Relaxed structures: CdHg2Zn2Te5

Films of CdHg2Zn2Te5 with (010) faces were cut to different thicknesses. Each has the bulk's composition, and bare surfaces. Indices refer to the conventional cell of the ordered crystal (Imm2). On the tetragonal axes of the simpler crystal in which Cd and Hg aren't told apart, (010) is of the type {100}. The in-plane lattice was held at the bulk's, and all atoms relaxed.

The (010) surface of CdHg2Zn2Te5 (Imm2), 4.5 Å film, relaxed in r2SCAN:
20
Lattice="4.5036 0 0 0 32.086 0 0 0 15.2367" pbc="T T F"
Te 0 1.802 6.11
Te 0 21.051 6.121
Te 0 14.543 6.249
Te 0 8.404 6.333
Te 0 27.55 6.47
Zn 2.252 9.452 7.228
Hg 2.252 22.306 7.179
Hg 2.252 2.985 7.252
Cd 2.252 15.732 7.358
Zn 2.252 28.584 7.385
Zn 0 12.541 7.852
Cd 0 31.775 7.879
Hg 0 19.028 7.984
Zn 0 25.495 8.008
Hg 0 6.263 8.057
Te 2.252 11.507 8.767
Te 2.252 24.447 8.904
Te 2.252 30.586 8.988
Te 2.252 5.008 9.115
Te 2.252 17.845 9.127

The (010) surface of CdHg2Zn2Te5 (Imm2), 4.5 Å film, relaxed in PBEsol:
20
Lattice="4.4701 0 0 0 31.7051 0 0 0 15.2367" pbc="T T F"
Te 0 1.726 6.193
Te 0 14.261 6.238
Te 0 20.876 6.198
Te 0 8.401 6.288
Te 0 27.205 6.344
Zn 2.235 9.402 7.239
Hg 2.235 2.936 7.281
Cd 2.235 15.469 7.307
Hg 2.235 22.116 7.251
Zn 2.235 28.208 7.296
Zn 0 12.356 7.941
Cd 0 31.321 7.93
Hg 0 6.263 7.985
Hg 0 18.789 7.956
Zn 0 25.255 7.997
Te 2.235 11.352 8.892
Te 2.235 24.253 8.948
Te 2.235 5.023 9.039
Te 2.235 17.578 9.044
Te 2.235 30.114 8.998

The (010) surface of CdHg2Zn2Te5 (Imm2), 6.7 Å film, relaxed in r2SCAN:
30
Lattice="4.5036 0 0 0 32.086 0 0 0 17.4735" pbc="T T F"
Te 0 1.537 6.248
Te 0 20.921 6.224
Te 0 8.317 6.251
Te 0 14.132 6.385
Te 0 27.311 6.418
Hg 2.252 2.966 6.987
Zn 2.252 9.464 6.966
Cd 2.252 15.605 7.005
Hg 2.252 22.354 6.957
Zn 2.252 28.505 7.046
Cd 0 0.183 8.737
Te 2.252 5.137 8.737
Hg 0 6.959 8.737
Te 2.252 11.375 8.737
Zn 0 12.909 8.737
Te 2.252 17.795 8.737
Hg 0 19.63 8.737
Te 2.252 24.503 8.737
Zn 0 26.025 8.737
Te 2.252 30.486 8.737
Zn 2.252 28.505 10.428
Hg 2.252 2.966 10.486
Zn 2.252 9.464 10.507
Cd 2.252 15.605 10.469
Hg 2.252 22.354 10.517
Te 0 14.132 11.089
Te 0 27.311 11.055
Te 0 1.537 11.225
Te 0 8.317 11.222
Te 0 20.921 11.249

The (010) surface of CdHg2Zn2Te5 (Imm2), 6.7 Å film, relaxed in PBEsol:
30
Lattice="4.4701 0 0 0 31.7051 0 0 0 17.4735" pbc="T T F"
Te 0 20.669 6.245
Te 0 1.513 6.262
Te 0 8.2 6.269
Te 0 13.963 6.391
Te 0 26.98 6.424
Hg 2.235 2.928 7.003
Zn 2.235 9.344 6.991
Cd 2.235 15.419 7.027
Hg 2.235 22.089 6.977
Zn 2.235 28.169 7.063
Cd 0 0.191 8.737
Te 2.235 5.08 8.737
Hg 0 6.864 8.737
Te 2.235 11.258 8.737
Zn 0 12.771 8.737
Te 2.235 17.595 8.737
Hg 0 19.388 8.737
Te 2.235 24.225 8.737
Zn 0 25.727 8.737
Te 2.235 30.147 8.737
Cd 2.235 15.419 10.447
Zn 2.235 28.169 10.41
Hg 2.235 2.928 10.471
Zn 2.235 9.344 10.483
Hg 2.235 22.089 10.497
Te 0 26.98 11.05
Te 0 13.963 11.082
Te 0 1.513 11.212
Te 0 8.2 11.205
Te 0 20.669 11.228

The (010) surface of CdHg2Zn2Te5 (Imm2), 8.9 Å film, relaxed in r2SCAN:
40
Lattice="4.5036 0 0 0 32.086 0 0 0 19.7102" pbc="T T F"
Te 0 21.012 6.053
Te 0 1.575 6.188
Te 0 8.391 6.235
Te 0 14.091 6.346
Te 0 27.347 6.385
Hg 2.252 22.35 7.009
Hg 2.252 2.908 7.129
Zn 2.252 9.446 7.102
Cd 2.252 15.49 7.136
Zn 2.252 28.46 7.149
Hg 0 19.406 8.308
Hg 0 6.688 8.446
Cd 0 0.038 8.519
Zn 0 12.812 8.626
Zn 0 25.888 8.568
Te 2.252 17.72 8.788
Te 2.252 24.432 8.808
Te 2.252 5.017 8.914
Te 2.252 11.335 8.881
Te 2.252 30.411 8.867
Te 0 14.368 10.843
Te 0 21.06 10.796
Te 0 27.378 10.829
Te 0 1.677 10.923
Te 0 8.389 10.902
Zn 2.252 9.845 11.142
Zn 2.252 28.855 11.084
Cd 2.252 16.081 11.191
Hg 2.252 22.731 11.264
Hg 2.252 3.363 11.402
Zn 0 12.417 12.562
Hg 0 18.951 12.581
Zn 0 25.489 12.608
Cd 0 31.533 12.574
Hg 0 6.307 12.701
Te 2.252 11.304 13.325
Te 2.252 30.134 13.364
Te 2.252 17.618 13.522
Te 2.252 24.434 13.475
Te 2.252 4.969 13.657

The (010) surface of CdHg2Zn2Te5 (Imm2), 8.9 Å film, relaxed in PBEsol:
40
Lattice="4.4701 0 0 0 31.7051 0 0 0 19.7102" pbc="T T F"
Te 0 20.744 6.091
Te 0 1.539 6.21
Te 0 8.263 6.264
Te 0 13.927 6.36
Te 0 27.016 6.398
Hg 2.235 22.074 7.02
Hg 2.235 2.863 7.135
Zn 2.235 9.319 7.127
Cd 2.235 15.31 7.159
Zn 2.235 28.123 7.174
Hg 0 19.195 8.373
Cd 0 0.046 8.545
Hg 0 6.629 8.507
Zn 0 12.669 8.635
Zn 0 25.592 8.583
Te 2.235 17.517 8.8
Te 2.235 24.145 8.809
Te 2.235 4.956 8.909
Te 2.235 11.208 8.891
Te 2.235 30.062 8.883
Te 0 14.209 10.827
Te 0 20.809 10.801
Te 0 27.061 10.819
Te 0 1.665 10.91
Te 0 8.293 10.901
Zn 2.235 9.739 11.127
Zn 2.235 28.522 11.076
Cd 2.235 15.899 11.165
Hg 2.235 22.481 11.203
Hg 2.235 3.343 11.337
Zn 0 12.27 12.537
Hg 0 18.716 12.575
Zn 0 25.172 12.583
Cd 0 31.163 12.551
Hg 0 6.221 12.69
Te 2.235 11.163 13.313
Te 2.235 29.779 13.35
Te 2.235 24.116 13.446
Te 2.235 17.392 13.5
Te 2.235 4.891 13.619
